Relaxed structures: K2S

A uniaxial stress strained K2S along [111]. Positive strain is tensile. The atoms and the rest of the lattice relaxed, so that the only stress is the imposed one.

K2S (Fm-3m), relaxed in WC (GPAW):
{"group": "Fm-3m", "cell": {"a": 7.325}, "sites": [["K", "8c", 0.25, 0.25, 0.25], ["S", "4a", 0, 0, 0]]}

K2S (Fm-3m), +1% uniaxial strain along [111], relaxed in WC (GPAW):
{"group": "R-3m", "cell": {"a": 5.164, "c": 12.814}, "sites": [["K", "6c", 0, 0, 0.2493], ["S", "3a", 0, 0, 0]]}

K2S (Fm-3m), +2% uniaxial strain along [111], relaxed in WC (GPAW):
{"group": "R-3m", "cell": {"a": 5.149, "c": 12.941}, "sites": [["K", "6c", 0, 0, 0.2488], ["S", "3a", 0, 0, 0]]}

K2S (Fm-3m), +3% uniaxial strain along [111], relaxed in WC (GPAW):
{"group": "R-3m", "cell": {"a": 5.134, "c": 13.068}, "sites": [["K", "6c", 0, 0, 0.2483], ["S", "3a", 0, 0, 0]]}

K2S (Fm-3m), +3% uniaxial strain along [111], other dimensions held, relaxed in WC (GPAW):
{"group": "R-3m", "cell": {"a": 5.18, "c": 13.068}, "sites": [["K", "6c", 0, 0, 0.2488], ["S", "3a", 0, 0, 0]]}
